Crystal record: VSn4S8Se2 (P3m1)

The starting structure is that of SnS2 (P-3m1), with 1/5 of the Sn replaced by V and 1/5 of the S replaced by Se in one ordered arrangement.

Method
We optimised the atoms and lattice with plane-wave r2SCAN+rVV10 in VASP, keeping the symmetry. For comparison we relaxed it with rev-vdW-DF2 (VASP).

Computing times, on virtual CPUs of a shared Intel Xeon server
Method | k-points | One run
r2SCAN+rVV10 (VASP) | 10×10×1 | not given
rev-vdW-DF2 (VASP) | 10×10×1 | not given
r2SCAN (VASP) | 10×10×1 | not given
HSE06 (VASP) | 10×10×1 | not given
PBEsol+DMFT (w2dynamics) | 10×10×1 | 7.3 min on 8 CPUs
One run is the wall time to compute the 15-atom cell from scratch, at fixed geometry with those k-points, plus any analysis of its bands, orbitals and charges, which differs between methods. HSE06 (VASP) takes its exact exchange from every second k-point along each axis. DMFT's k-points and times are for primitive cells, which can have fewer atoms, and one run covers its bands and all the iterations of its loop.

r2SCAN+rVV10 tends to overstate a metal's moments. The formation energy's elemental references include the S8 molecule. The density of states is a broadened average over interpolated bands, and can be 20% or more from the value at the Fermi level itself. The spins were started parallel, and another order may lie lower.

Structure
data_VSn4S8Se2
_symmetry_space_group_name_H-M 'P3m1'
_symmetry_Int_Tables_number 156
_cell_length_a 3.633
_cell_length_b 3.633
_cell_length_c 29.818
_cell_angle_alpha 90
_cell_angle_beta 90
_cell_angle_gamma 120
loop_
_atom_site_label
_atom_site_fract_x
_atom_site_fract_y
_atom_site_fract_z
S1 0.6667 0.3333 0.1472
S2 0.3333 0.6667 0.2461
S3 0.6667 0.3333 0.3478
S4 0.3333 0.6667 0.4467
S5 0.6667 0.3333 0.5486
S6 0.6667 0.3333 0.7579
S7 0.3333 0.6667 0.8569
S8 0.6667 0.3333 0.9553
V1 0 0 0.9946
Se1 0.3333 0.6667 0.0459
Se2 0.3333 0.6667 0.6531
Sn1 0 0 0.1967
Sn2 0 0 0.3973
Sn3 0 0 0.5983
Sn4 0 0 0.8075

Properties
Method | Formation energy (eV/atom) | Spin moment per atom (μB) | Volume per atom (Å³) | Density of states within 0.4 eV of E_F (states/eV per atom)
r2SCAN+rVV10 | −0.612 | 0.07 | 22.73 | 0.18
rev-vdW-DF2 | −0.526 | 0.07 | 22.55 | 0.23

It has no band gap in r2SCAN+rVV10, and the states at the Fermi level are mainly V d and Se p. OFR2 in the program VASP has no result, as it failed a test of convergence. Dynamical mean-field theory (PBEsol+DMFT in w2dynamics; U = 4.9 eV and J = 0.64 eV on V d; a static U of 3 eV on S p and 3 eV on Se p) describes the paramagnet at 600 K. Such results depend on U and J, and some true Mott insulators stay metals. The paramagnet is a metal whose quasiparticles are damped, so its mass enhancement is rough. It has a mass enhancement of 2.1 and unscreened d moments of up to 1.1 μB.